Relaxed structures from a DFT study of interstitial C in Ga2O3 (R-3c)

They can include metastable forms and reference structures, such as a clean host or a free molecule. Learned potentials proposed many of the starting structures, and made any amorphous part.

A periodic cell (CGa76O114, charge +1, atomic moments summing to 0.7 μB), relaxed in r2SCAN:
191
Lattice="7.4783 10.0743 4.4812 12.4638 -1.4392 -4.4812 -4.9855 11.5135 -4.4812" pbc="T T T"
O 5.72 10.201 -7.868
O 8.224 8.524 -7.82
O 8.469 11.546 -7.844
Ga 7.448 10.115 -7.095
Ga 10.158 11.785 -6.47
Ga 7.457 7.178 -6.428
Ga 4.973 11.501 -6.437
O 11.903 11.455 -5.667
O 9.176 13.341 -5.669
O 9.205 4.428 -5.592
O 6.476 5.74 -5.6
O 11.479 5.767 -5.6
O 4.177 7.018 -5.608
O 9.193 7.014 -5.581
O 6.587 8.695 -5.621
O 1.728 8.761 -5.601
O 11.705 8.774 -5.591
O 3.985 10.07 -5.605
O 6.726 11.338 -5.634
O 1.737 11.387 -5.599
O 4.247 13.068 -5.587
O 6.484 14.41 -5.613
O 11.505 14.424 -5.598
O 9.208 15.802 -5.618
O 8.822 9.727 -5.495
C 9.32 10.918 -5.031
Ga 7.466 12.966 -4.88
Ga 7.465 4.306 -4.771
Ga 12.463 4.327 -4.792
Ga -0.009 8.646 -4.777
Ga 4.866 8.577 -4.792
Ga 2.501 12.954 -4.777
Ga 12.519 13.002 -4.767
Ga 9.978 17.308 -4.78
Ga 10.054 8.464 -4.68
Ga 12.464 1.458 -4.196
Ga 4.974 5.734 -4.184
Ga 9.949 5.691 -4.177
Ga 7.303 9.79 -4.185
Ga -2.489 10.105 -4.158
Ga 2.478 10.087 -4.187
Ga 12.493 10.091 -4.209
Ga 5.004 14.372 -4.186
Ga 9.967 14.409 -4.204
Ga 12.458 18.699 -4.2
O 8.581 11.357 -3.893
O 8.457 -0.004 -3.358
O 10.731 1.307 -3.361
O 8.23 2.99 -3.353
O 13.207 3.053 -3.399
O 5.956 4.304 -3.363
O 10.95 4.3 -3.36
O 3.232 5.616 -3.373
O 13.214 5.65 -3.374
O 0.749 7.333 -3.362
O 5.721 7.307 -3.351
O 3.448 8.63 -3.366
O 13.452 8.64 -3.363
O 0.749 9.956 -3.359
O 3.262 11.643 -3.361
O 6.057 12.89 -3.382
O 10.954 12.937 -3.389
O 1.01 12.966 -3.389
O 3.28 14.258 -3.353
O 13.234 14.268 -3.356
O -1.724 14.367 -3.395
O 5.747 15.94 -3.357
O 10.714 15.959 -3.367
O 8.451 17.27 -3.356
O 13.436 17.262 -3.371
O 10.722 18.579 -3.36
O 8.219 5.593 -3.348
O 10.723 7.251 -3.32
O 8.44 8.551 -3.289
O -1.518 8.654 -3.345
O 5.68 9.924 -3.341
O 10.794 9.861 -3.304
O 13.233 11.649 -3.349
O -1.735 11.693 -3.338
O 8.223 14.196 -3.349
O 15.717 15.977 -3.35
Ga 14.934 3.01 -2.559
Ga 4.973 2.876 -2.544
Ga 9.965 2.87 -2.536
Ga 7.452 7.135 -2.49
Ga -2.49 7.199 -2.524
Ga 2.482 7.185 -2.54
Ga 12.48 7.207 -2.518
Ga 0.02 11.536 -2.549
Ga 4.987 11.515 -2.525
Ga 10.07 11.473 -2.504
Ga 14.96 11.514 -2.523
Ga 2.508 15.83 -2.527
Ga 7.477 15.836 -2.546
Ga 12.448 15.828 -2.542
Ga 9.96 20.148 -2.535
Ga 2.493 4.32 -1.955
Ga 12.455 4.348 -1.956
Ga 12.479 12.951 -1.95
Ga 9.934 17.259 -1.956
Ga 4.985 0.01 -1.933
Ga 7.481 4.298 -1.941
Ga 0.005 8.645 -1.949
Ga 4.977 8.618 -1.934
Ga 9.96 8.601 -1.889
Ga 14.958 8.646 -1.95
Ga 2.504 12.956 -1.947
Ga 17.448 12.951 -1.937
Ga 7.432 13.056 -1.874
Ga 0.024 17.287 -1.941
Ga 4.99 17.282 -1.929
O 9.208 10.208 -1.15
O 6.558 11.51 -1.191
O 9.192 12.788 -1.195
O 4.221 1.584 -1.117
O 1.512 2.885 -1.131
O 6.501 2.872 -1.126
O -0.756 4.19 -1.133
O 4.235 4.198 -1.136
O 9.213 4.174 -1.114
O 1.735 5.891 -1.136
O 6.723 5.869 -1.107
O 11.702 5.89 -1.105
O 16.702 5.903 -1.125
O 3.996 7.195 -1.125
O 8.986 7.171 -1.08
O 13.972 7.225 -1.113
O 1.741 8.513 -1.128
O 6.712 8.497 -1.107
O 11.703 8.494 -1.095
O 16.695 8.511 -1.131
O 4.25 10.209 -1.115
O 14.199 10.204 -1.111
O 1.549 11.498 -1.131
O 11.492 11.515 -1.105
O 16.469 11.512 -1.121
O 4.258 12.826 -1.13
O 14.2 12.816 -1.111
O 1.789 14.541 -1.117
O 11.694 14.5 -1.132
O 6.683 14.567 -1.102
O 4.018 15.848 -1.105
O 8.967 15.807 -1.135
O 1.752 17.151 -1.115
O 6.724 17.151 -1.114
O 4.234 18.854 -1.102
O 6.493 20.169 -1.102
Ga 2.482 1.445 -0.3
Ga 9.972 5.735 -0.277
Ga 4.983 5.764 -0.295
Ga 2.507 10.074 -0.293
Ga 7.476 10.067 -0.298
Ga 12.469 10.064 -0.28
Ga 17.449 10.076 -0.306
Ga 4.959 14.404 -0.266
Ga 9.96 14.374 -0.312
Ga 2.497 18.722 -0.293
Ga 5.015 2.9 0.276
Ga 2.483 7.223 0.281
Ga 7.485 7.193 0.321
Ga 12.454 7.194 0.306
Ga 4.979 11.517 0.297
Ga 9.966 11.498 0.305
Ga 14.951 11.504 0.302
Ga 7.471 15.845 0.304
Ga 2.511 15.853 0.302
O 5.757 4.459 1.12
O 3.49 5.807 1.106
O 8.469 5.753 1.138
O 5.749 7.076 1.125
O 10.727 7.06 1.143
O 3.255 8.777 1.113
O 8.243 8.774 1.12
O 13.21 8.764 1.133
O 5.974 10.088 1.105
O 10.945 10.069 1.125
O 3.251 11.396 1.121
O 8.232 11.388 1.106
O 13.211 11.379 1.126
O 5.747 13.079 1.105
O 10.71 13.076 1.1
O 3.476 14.398 1.129
O 8.451 14.38 1.092
O 5.739 15.707 1.136
Ga 4.99 8.648 1.941
Ga 7.476 12.952 1.945
Ga 9.972 8.632 1.967
Ga 7.481 10.079 2.53
O 6.505 8.645 3.357
O 9.21 9.952 3.371
O 6.723 11.646 3.352

A periodic cell (CGa76O114, charge -2), relaxed in r2SCAN:
191
Lattice="7.4783 10.0743 4.4812 12.4638 -1.4392 -4.4812 -4.9855 11.5135 -4.4812" pbc="T T T"
O 8.218 8.503 -7.855
O 5.746 10.192 -7.85
O 8.451 11.499 -7.857
Ga 7.479 10.072 -7.024
Ga 7.47 7.208 -6.459
Ga 4.988 11.498 -6.431
Ga 9.992 11.489 -6.446
O 9.211 4.439 -5.647
O 6.503 5.773 -5.64
O 11.451 5.757 -5.608
O 4.227 7.064 -5.587
O 9.2 7.069 -5.627
O 11.706 8.749 -5.593
O 1.733 8.761 -5.582
O 6.717 8.771 -5.61
O 4.011 10.066 -5.605
O 8.991 10.068 -5.615
O 1.737 11.355 -5.605
O 6.724 11.382 -5.607
O 11.709 11.351 -5.589
O 9.197 13.05 -5.591
O 4.25 13.06 -5.599
O 6.487 14.389 -5.592
O 11.494 14.33 -5.436
O 9.079 15.72 -5.396
Ga 7.486 4.321 -4.837
Ga 12.431 4.311 -4.764
Ga -0.005 8.619 -4.76
Ga 4.98 8.626 -4.775
Ga 9.964 8.627 -4.791
Ga 2.503 12.932 -4.776
Ga 7.468 12.951 -4.757
Ga 9.96 17.275 -4.752
Ga 12.476 12.916 -4.749
Ga 12.453 1.421 -4.199
Ga 4.979 5.742 -4.191
Ga 9.975 5.756 -4.204
Ga -2.51 10.054 -4.189
Ga 2.484 10.059 -4.187
Ga 7.471 10.072 -4.201
Ga 12.45 10.061 -4.193
Ga 4.983 14.388 -4.19
Ga 12.438 18.713 -4.197
Ga 9.984 14.398 -4.139
O 6.045 4.283 -3.496
O 8.46 -0.013 -3.358
O 10.718 1.281 -3.366
O 8.277 2.985 -3.4
O 10.908 4.312 -3.365
O 8.258 5.621 -3.4
O 5.759 7.314 -3.394
O 10.694 7.338 -3.366
O 0.755 7.351 -3.36
O -1.525 8.627 -3.363
O 3.464 8.636 -3.368
O 8.45 8.634 -3.382
O 5.736 9.946 -3.368
O 10.709 9.941 -3.363
O -1.741 11.595 -3.352
O 3.246 11.634 -3.371
O 8.224 11.626 -3.368
O 13.21 11.632 -3.373
O 5.961 12.943 -3.365
O 0.981 12.963 -3.38
O 5.741 15.956 -3.356
O 15.703 15.96 -3.398
O 13.438 17.277 -3.372
O 13.103 2.98 -3.345
O 3.263 5.612 -3.312
O 13.07 5.666 -3.342
O 13.427 8.648 -3.346
O 0.752 9.946 -3.349
O 10.934 12.936 -3.306
O -1.729 14.186 -3.344
O 8.23 14.233 -3.325
O 3.269 14.257 -3.344
O 13.24 14.25 -3.314
O 10.727 15.978 -3.318
O 8.441 17.296 -3.292
O 10.713 18.586 -3.339
Ga 5.006 2.811 -2.744
Ga -2.506 7.191 -2.553
Ga 7.494 7.177 -2.578
Ga 0.009 11.525 -2.553
Ga 14.948 11.527 -2.556
Ga 2.469 15.839 -2.558
Ga 14.836 2.802 -2.458
Ga 9.986 2.857 -2.534
Ga 2.501 7.197 -2.484
Ga 12.418 7.233 -2.511
Ga 4.975 11.517 -2.533
Ga 9.952 11.511 -2.526
Ga 7.479 15.825 -2.523
Ga 12.468 15.828 -2.533
Ga 9.963 20.145 -2.529
Ga 7.494 4.252 -2.002
Ga 9.955 8.643 -1.963
Ga 4.997 8.655 -1.961
Ga 17.459 12.939 -1.975
Ga 2.485 12.964 -1.964
Ga -0.137 17.211 -1.983
Ga 4.981 -0.03 -1.933
Ga 12.449 4.343 -1.926
Ga 0.005 8.626 -1.932
Ga 14.967 8.635 -1.942
Ga 7.477 12.958 -1.934
Ga 12.441 12.954 -1.934
Ga 4.984 17.269 -1.948
Ga 9.966 17.259 -1.916
Ga 2.661 4.416 -1.65
O 4.521 4.025 -1.474
O 6.596 2.794 -1.184
O 6.806 5.87 -1.212
O 1.616 5.95 -1.191
O 4.041 7.241 -1.178
O 6.748 8.52 -1.164
O 14.21 12.797 -1.151
O 1.668 17.134 -1.157
O 4.233 1.505 -1.126
O 1.566 2.915 -1.112
O -0.766 4.179 -1.132
O 9.216 4.175 -1.124
O 11.675 5.901 -1.089
O 16.697 5.941 -1.068
O 8.999 7.205 -1.124
O 13.965 7.198 -1.109
O 1.73 8.518 -1.069
O 11.689 8.504 -1.122
O 16.702 8.532 -1.116
O 4.235 10.224 -1.13
O 9.202 10.198 -1.123
O 14.21 10.191 -1.133
O 1.514 11.518 -1.132
O 6.494 11.519 -1.122
O 11.497 11.479 -1.136
O 16.482 11.506 -1.134
O 4.228 12.831 -1.131
O 9.197 12.804 -1.121
O 1.737 14.512 -1.107
O 6.7 14.525 -1.137
O 11.693 14.523 -1.104
O 3.985 15.844 -1.131
O 8.991 15.82 -1.094
O 6.707 17.134 -1.106
O 4.206 18.836 -1.128
O 6.491 20.122 -1.118
Ga 5.117 5.808 -0.437
Ga 2.517 1.428 -0.292
Ga 9.949 5.744 -0.291
Ga 2.5 10.098 -0.295
Ga 7.461 10.08 -0.3
Ga 12.476 10.056 -0.307
Ga 17.466 10.072 -0.298
Ga 4.977 14.403 -0.311
Ga 2.45 18.688 -0.332
Ga 9.956 14.364 -0.199
O 3.567 5.019 0.126
Ga 4.986 2.924 0.176
Ga 7.517 7.229 0.274
Ga 12.452 7.177 0.313
Ga 4.986 11.527 0.3
Ga 9.958 11.48 0.281
Ga 14.997 11.498 0.265
Ga 2.47 15.831 0.27
Ga 7.488 15.832 0.309
Ga 2.415 7.247 0.445
O 5.814 4.412 1.039
O 5.778 7.095 1.011
O 10.722 13.013 1.036
O 8.464 5.766 1.106
O 10.717 7.066 1.137
O 8.251 8.785 1.107
O 13.211 8.75 1.122
O 3.253 8.867 1.135
O 5.962 10.072 1.109
O 10.956 10.053 1.113
O 13.255 11.328 1.072
O 3.245 11.425 1.098
O 8.227 11.381 1.128
O 5.757 13.085 1.115
O 3.475 14.396 1.1
O 8.439 14.4 1.092
O 5.736 15.704 1.104
C 3.252 5.763 1.323
Ga 4.991 8.593 1.923
Ga 7.532 12.992 1.94
Ga 9.971 8.637 1.952
Ga 7.478 10.082 2.52
O 6.502 8.636 3.324
O 9.215 9.943 3.357
O 6.745 11.65 3.359

A periodic cell (CGa32O48), relaxed in r2SCAN:
81
Lattice="-4.9855 -8.6352 0 -9.971 0 0 -4.9855 -2.8784 -8.9624" pbc="T T T"
Ga -7.526 -4.32 -8.685
Ga -14.962 -8.612 -8.633
Ga -9.98 -8.625 -8.637
Ga -12.471 -4.276 -8.603
O -6.513 -5.722 -7.852
O -14.273 -4.441 -7.915
O -11.666 -2.684 -7.874
O -6.806 -2.739 -7.864
O -9.028 -10.092 -7.847
O -13.984 -10.046 -7.825
O -11.719 -8.752 -7.833
O -16.714 -8.688 -7.82
O -14.204 -7.045 -7.82
O -9.235 -7.036 -7.824
O -11.515 -5.732 -7.784
O -9.239 -4.434 -7.822
Ga -5.118 -2.869 -7.123
Ga -12.464 -7.205 -6.979
Ga -7.489 -7.094 -6.994
Ga -9.974 -2.861 -7.003
Ga -12.481 -10.065 -6.41
Ga -17.366 -9.86 -6.405
Ga -9.958 -5.754 -6.391
Ga -14.931 -5.74 -6.411
O -13.133 -3.618 -6.034
O -15.633 -10.175 -5.597
O -10.712 -10.183 -5.645
O -13.216 -8.545 -5.564
O -8.252 -8.336 -5.586
O -15.923 -7.165 -5.582
O -10.94 -7.199 -5.567
O -8.211 -5.813 -5.587
O -5.709 -4.157 -5.632
O -8.447 -2.871 -5.585
O -13.226 -6.04 -5.525
O -10.678 -4.221 -5.519
C -13.378 -2.54 -5.379
Ga -7.436 -4.275 -4.765
Ga -14.955 -8.607 -4.745
Ga -9.957 -8.634 -4.749
Ga -12.337 -4.596 -4.613
Ga -7.488 -7.153 -4.166
Ga -9.966 -2.867 -4.168
Ga -12.472 -7.307 -4.146
Ga -4.924 -2.871 -4.085
O -6.512 -8.627 -3.368
O -11.742 -3.02 -3.381
O -11.48 -8.672 -3.323
O -14.207 -7.354 -3.313
O -9.212 -7.289 -3.326
O -11.698 -5.739 -3.254
O -6.708 -5.603 -3.345
O -3.968 -4.396 -3.31
O -8.976 -4.293 -3.324
O -6.682 -2.997 -3.344
O -9.216 -1.316 -3.323
O -4.263 -1.221 -3.257
Ga -4.994 -5.784 -2.492
Ga -9.936 -5.742 -2.492
Ga -7.486 -1.456 -2.48
Ga -2.503 -1.42 -2.53
Ga -14.967 -8.644 -1.929
Ga -9.981 -8.612 -1.893
Ga -12.494 -4.314 -1.871
Ga -7.471 -4.306 -1.929
O -13.232 -8.764 -1.096
O -8.243 -8.747 -1.09
O -5.763 -7.07 -1.108
O -10.727 -7.039 -1.079
O -13.454 -5.761 -1.063
O -8.463 -5.728 -1.092
O -10.742 -4.433 -1.105
O -5.745 -4.442 -1.091
O -8.229 -2.751 -1.099
O -3.29 -2.738 -1.111
O -10.985 -1.441 -1.139
O -5.986 -1.428 -1.078
Ga -12.47 -7.206 -0.269
Ga -7.503 -7.174 -0.287
Ga -9.979 -2.864 -0.305
Ga -5.027 -2.865 -0.255

A periodic cell (CGa32O48, charge +4), relaxed in HSE06:
81
Lattice="-4.9855 -8.6352 0 -9.971 0 0 -4.9855 -2.8784 -8.9624" pbc="T T T"
Ga -7.478 -4.321 -8.939
Ga -14.983 -8.666 -8.626
Ga -9.934 -8.645 -8.626
Ga -12.475 -4.284 -8.623
O -11.746 -8.65 -7.901
O -14.085 -7.09 -7.9
O -11.557 -5.845 -7.896
O -13.947 -10.077 -7.843
O -8.986 -10.075 -7.842
O -16.694 -8.768 -7.841
O -9.229 -7.042 -7.842
O -6.575 -5.67 -7.785
O -14.215 -4.473 -7.841
O -9.093 -4.423 -7.781
O -6.76 -2.855 -7.788
O -11.711 -2.746 -7.841
Ga -7.49 -7.234 -7.058
Ga -9.998 -2.852 -7.057
Ga -4.95 -2.871 -7.06
Ga -12.465 -7.198 -6.744
Ga -17.45 -10.077 -6.41
Ga -12.504 -10.015 -6.408
Ga -14.883 -5.756 -6.407
Ga -10.009 -5.826 -6.407
Ga -7.483 -4.322 -6.29
O -8.249 -5.898 -5.66
O -5.732 -4.198 -5.664
O -8.46 -2.866 -5.659
O -15.701 -10.191 -5.618
O -10.77 -10.228 -5.62
O -8.257 -8.509 -5.618
O -15.934 -7.15 -5.619
O -10.69 -4.219 -5.62
O -13.437 -2.9 -5.619
O -13.236 -8.504 -5.531
O -10.952 -7.216 -5.527
O -13.207 -5.881 -5.53
Ga -9.984 -8.689 -4.769
Ga -14.995 -8.601 -4.769
Ga -12.415 -4.306 -4.769
Ga -7.542 -7.182 -4.277
Ga -4.969 -2.943 -4.278
Ga -9.927 -2.833 -4.276
Ga -12.464 -7.198 -4.007
O -6.518 -8.577 -3.408
O -9.203 -7.308 -3.36
O -6.835 -5.433 -3.36
O -8.765 -4.32 -3.36
C -7.478 -4.319 -3.36
O -4.028 -4.32 -3.363
O -6.835 -3.206 -3.36
O -11.646 -3.021 -3.407
O -4.273 -1.358 -3.407
O -9.205 -1.328 -3.36
O -11.504 -8.699 -3.314
O -14.242 -7.279 -3.314
O -11.647 -5.615 -3.314
Ga -2.493 -1.44 -2.714
Ga -9.926 -5.806 -2.445
Ga -4.968 -5.697 -2.445
Ga -7.542 -1.457 -2.443
Ga -10.009 -8.674 -1.953
Ga -14.969 -8.588 -1.953
Ga -12.414 -4.334 -1.953
O -8.25 -8.777 -1.193
O -3.237 -2.763 -1.19
O -10.95 -1.426 -1.191
O -13.24 -8.771 -1.102
O -10.718 -7.089 -1.103
O -5.784 -7.051 -1.102
O -8.46 -5.777 -1.061
O -13.436 -5.741 -1.102
O -10.688 -4.425 -1.102
O -5.729 -4.444 -1.061
O -8.246 -2.746 -1.059
O -5.962 -1.488 -1.099
Ga -7.479 -4.324 -0.431
Ga -7.517 -7.265 -0.314
Ga -12.465 -7.199 -0.31
Ga -4.912 -2.885 -0.315
Ga -10.006 -2.816 -0.314

A periodic cell (CGa32O48, charge +2), relaxed in HSE06:
81
Lattice="-4.9855 -8.6352 0 -9.971 0 0 -4.9855 -2.8784 -8.9624" pbc="T T T"
Ga -7.478 -4.32 -8.764
Ga -9.96 -8.653 -8.622
Ga -14.976 -8.639 -8.622
Ga -12.455 -4.302 -8.622
O -13.977 -10.062 -7.86
O -9.228 -7.075 -7.859
O -14.186 -4.455 -7.858
O -8.985 -10.079 -7.836
O -16.698 -8.767 -7.836
O -11.713 -8.756 -7.827
O -14.19 -7.066 -7.827
O -11.487 -5.769 -7.827
O -6.522 -5.738 -7.831
O -9.181 -4.438 -7.828
O -6.73 -2.78 -7.829
O -11.708 -2.743 -7.835
Ga -7.499 -7.224 -7.061
Ga -4.953 -2.886 -7.061
Ga -9.983 -2.85 -7.061
Ga -12.464 -7.199 -6.952
Ga -17.45 -10.077 -6.397
Ga -12.466 -9.996 -6.441
Ga -14.885 -5.799 -6.44
Ga -10.042 -5.803 -6.439
O -8.284 -5.982 -5.714
Ga -7.48 -4.32 -5.656
O -5.64 -4.19 -5.718
O -8.514 -2.792 -5.715
O -15.718 -10.186 -5.595
O -10.762 -10.249 -5.569
O -13.243 -8.484 -5.575
O -8.253 -8.527 -5.594
O -10.964 -7.231 -5.573
O -15.955 -7.149 -5.569
O -13.186 -5.885 -5.574
O -10.678 -4.202 -5.569
O -13.423 -2.887 -5.592
Ga -9.982 -8.673 -4.77
Ga -14.982 -8.612 -4.77
Ga -12.43 -4.311 -4.769
Ga -7.513 -7.19 -4.223
Ga -9.948 -2.854 -4.224
Ga -4.976 -2.914 -4.223
Ga -12.464 -7.198 -4.135
C -7.479 -4.319 -3.749
O -6.509 -8.602 -3.367
O -9.21 -7.304 -3.359
O -4.027 -4.326 -3.36
O -11.67 -3.015 -3.366
O -9.2 -1.325 -3.359
O -4.256 -1.338 -3.366
O -11.497 -8.674 -3.34
O -14.223 -7.296 -3.338
O -11.671 -5.62 -3.338
O -6.876 -5.507 -3.214
O -8.807 -4.247 -3.215
O -6.751 -3.201 -3.214
Ga -2.493 -1.441 -2.596
Ga -9.96 -5.795 -2.477
Ga -4.961 -5.732 -2.477
Ga -7.515 -1.433 -2.477
Ga -9.99 -8.661 -1.942
Ga -14.967 -8.611 -1.942
Ga -12.436 -4.324 -1.941
Ga -7.479 -4.321 -1.383
O -13.232 -8.762 -1.115
O -8.245 -8.78 -1.144
O -10.729 -7.085 -1.115
O -5.766 -7.048 -1.117
O -13.432 -5.751 -1.113
O -10.695 -4.443 -1.116
O -3.237 -2.757 -1.144
O -5.975 -1.473 -1.115
O -10.956 -1.429 -1.143
O -8.486 -5.796 -1.037
O -5.698 -4.456 -1.037
O -8.254 -2.712 -1.038
Ga -7.489 -7.254 -0.27
Ga -12.465 -7.199 -0.305
Ga -4.933 -2.862 -0.269
Ga -10.014 -2.846 -0.269

A periodic cell (CGa32O48, charge +1, net moment 1 μB), relaxed in HSE06:
81
Lattice="-4.9855 -8.6352 0 -9.971 0 0 -4.9855 -2.8784 -8.9624" pbc="T T T"
Ga -14.951 -8.605 -8.669
Ga -9.986 -8.617 -8.654
Ga -7.512 -4.318 -8.676
Ga -12.487 -4.293 -8.624
O -13.967 -10.065 -7.899
O -11.716 -8.754 -7.853
O -9.247 -7.013 -7.887
O -6.51 -5.729 -7.871
O -9.24 -4.413 -7.875
O -6.759 -2.746 -7.895
O -9.006 -10.053 -7.842
O -16.695 -8.67 -7.846
O -14.203 -7.05 -7.837
O -11.506 -5.727 -7.847
O -14.225 -4.422 -7.82
O -11.713 -2.713 -7.832
Ga -5.04 -2.84 -7.095
Ga -12.469 -7.192 -7.024
Ga -7.527 -7.072 -7.03
Ga -9.965 -2.852 -7.035
Ga -17.267 -9.801 -6.452
Ga -10.008 -5.719 -6.455
Ga -12.479 -10.079 -6.443
Ga -14.96 -5.762 -6.413
O -10.731 -10.245 -5.652
O -15.527 -10.136 -5.664
O -8.279 -8.258 -5.653
O -13.178 -8.519 -5.588
O -15.928 -7.179 -5.589
O -10.965 -7.18 -5.622
O -13.229 -5.944 -5.59
O -8.296 -5.825 -5.633
O -5.865 -4.251 -5.616
O -10.754 -4.175 -5.594
O -8.458 -2.881 -5.617
O -13.617 -3.237 -5.482
C -3.159 -2.053 -5.032
Ga -9.989 -8.627 -4.89
Ga -14.915 -8.597 -4.767
Ga -7.583 -4.344 -4.79
Ga -12.387 -4.502 -4.679
Ga -12.439 -7.284 -4.181
Ga -7.484 -7.208 -4.184
Ga -5.148 -3.179 -4.179
Ga -9.968 -2.852 -4.207
O -3.885 -1.614 -3.905
O -11.388 -8.721 -3.375
O -6.489 -8.671 -3.39
O -6.744 -5.655 -3.351
O -9.006 -4.322 -3.364
O -14.168 -7.368 -3.338
O -9.232 -7.395 -3.341
O -11.701 -5.72 -3.332
O -4.02 -4.421 -3.286
O -11.649 -3.099 -3.3
O -6.766 -3.035 -3.332
O -9.191 -1.322 -3.334
Ga -9.957 -5.754 -2.545
Ga -5.013 -5.824 -2.501
Ga -7.47 -1.459 -2.506
Ga -2.394 -1.488 -2.511
Ga -14.933 -8.658 -1.949
Ga -10.026 -8.527 -1.859
Ga -12.476 -4.347 -1.88
Ga -7.493 -4.333 -1.93
O -8.261 -8.799 -1.21
O -3.265 -2.74 -1.16
O -5.918 -1.436 -1.183
O -13.2 -8.782 -1.104
O -5.751 -7.099 -1.134
O -10.775 -7.027 -1.086
O -13.457 -5.773 -1.08
O -8.475 -5.774 -1.14
O -10.722 -4.452 -1.109
O -5.768 -4.46 -1.115
O -8.228 -2.753 -1.096
O -10.944 -1.437 -1.116
Ga -12.506 -7.203 -0.262
Ga -7.489 -7.209 -0.327
Ga -9.97 -2.878 -0.295
Ga -5.007 -2.88 -0.318

A periodic cell (CGa32O48), relaxed in HSE06:
81
Lattice="-4.9855 -8.6352 0 -9.971 0 0 -4.9855 -2.8784 -8.9624" pbc="T T T"
Ga -9.945 -8.589 -8.681
Ga -14.935 -8.636 -8.63
Ga -12.449 -4.314 -8.635
Ga -7.443 -4.331 -8.609
O -8.943 -10.009 -7.866
O -11.664 -8.762 -7.851
O -6.469 -5.816 -7.877
O -14.192 -4.396 -7.852
O -6.689 -2.693 -7.91
O -13.961 -10.075 -7.817
O -16.662 -8.768 -7.822
O -14.128 -7.081 -7.808
O -9.187 -7.047 -7.823
O -11.447 -5.755 -7.825
O -9.176 -4.431 -7.793
O -11.688 -2.743 -7.835
Ga -4.912 -2.765 -7.134
Ga -12.365 -7.239 -6.993
Ga -7.459 -7.2 -7.005
Ga -9.974 -2.877 -6.986
Ga -17.43 -10.067 -6.403
Ga -12.467 -10.106 -6.403
Ga -14.801 -5.943 -6.4
Ga -9.975 -5.77 -6.391
O -6.526 -4.093 -6.005
O -15.746 -10.19 -5.565
O -10.718 -10.25 -5.639
O -13.203 -8.54 -5.581
O -8.236 -8.526 -5.587
O -15.948 -7.273 -5.596
O -10.896 -7.257 -5.59
O -13.059 -5.964 -5.58
O -10.738 -4.199 -5.572
O -13.426 -2.902 -5.649
O -8.293 -5.914 -5.519
O -8.591 -2.804 -5.529
C -5.471 -4.411 -5.375
Ga -9.954 -8.696 -4.772
Ga -14.938 -8.647 -4.75
Ga -12.466 -4.331 -4.755
Ga -7.788 -4.291 -4.609
Ga -12.422 -7.208 -4.162
Ga -7.478 -7.205 -4.167
Ga -5.001 -2.935 -4.073
Ga -10.062 -2.812 -4.147
O -14.187 -7.315 -3.369
O -6.723 -5.595 -3.372
O -11.473 -8.66 -3.348
O -6.508 -8.629 -3.326
O -9.204 -7.345 -3.322
O -11.675 -5.647 -3.328
O -9.091 -4.274 -3.264
O -3.911 -4.341 -3.254
O -11.735 -2.988 -3.328
O -6.803 -3.002 -3.302
O -9.238 -1.285 -3.316
O -4.243 -1.348 -3.349
Ga -9.978 -5.79 -2.492
Ga -4.968 -5.763 -2.532
Ga -7.499 -1.42 -2.498
Ga -2.505 -1.425 -2.489
Ga -14.959 -8.625 -1.93
Ga -9.967 -8.643 -1.928
Ga -12.444 -4.319 -1.895
Ga -7.457 -4.293 -1.858
O -8.239 -8.767 -1.109
O -13.21 -8.747 -1.114
O -10.704 -7.077 -1.093
O -5.726 -7.043 -1.137
O -13.422 -5.759 -1.087
O -8.435 -5.752 -1.098
O -10.708 -4.459 -1.079
O -5.712 -4.423 -1.106
O -8.238 -2.742 -1.062
O -3.236 -2.736 -1.084
O -10.946 -1.427 -1.099
O -5.957 -1.436 -1.091
Ga -12.435 -7.187 -0.289
Ga -7.461 -7.201 -0.3
Ga -9.982 -2.863 -0.273
Ga -4.955 -2.849 -0.259
